Relaxed structures: Cd2SSe

The S and Se atoms of Cd2SSe were arranged in different patterns on the sites that they share. All patterns used one cell of 16 atoms with 8 of these sites, and the atoms and the lattice relaxed.

Cd2SSe (Pmc21), Pmc21 order with 67% unlike pairs, relaxed in PBE:
{"group": "Pmc2_1", "cell": {"a": 4.288, "b": 7.429, "c": 6.99}, "sites": [["Cd", "2a", 0, 0.3247, 0.0052], ["Cd", "2b", 0.5, 0.1584, 0.4881], ["S", "2b", 0.5, 0.1646, 0.1199], ["Se", "2a", 0, 0.3317, 0.6213]]}

Cd2SSe (Pmc21), Pmc21 order with 25% unlike pairs, relaxed in PBE:
{"group": "Pmc2_1", "cell": {"a": 4.287, "b": 14.876, "c": 6.982}, "sites": [["Cd", "2a", 0, 0.0819, 0.4889], ["Cd", "2a", 0, 0.4153, 0.0047], ["Cd", "2b", 0.5, 0.1567, 0.9884], ["Cd", "2b", 0.5, 0.3229, 0.506], ["S", "2a", 0, 0.0805, 0.1173], ["S", "2b", 0.5, 0.1584, 0.6179], ["Se", "2a", 0, 0.4139, 0.623], ["Se", "2b", 0.5, 0.3251, 0.1232]]}
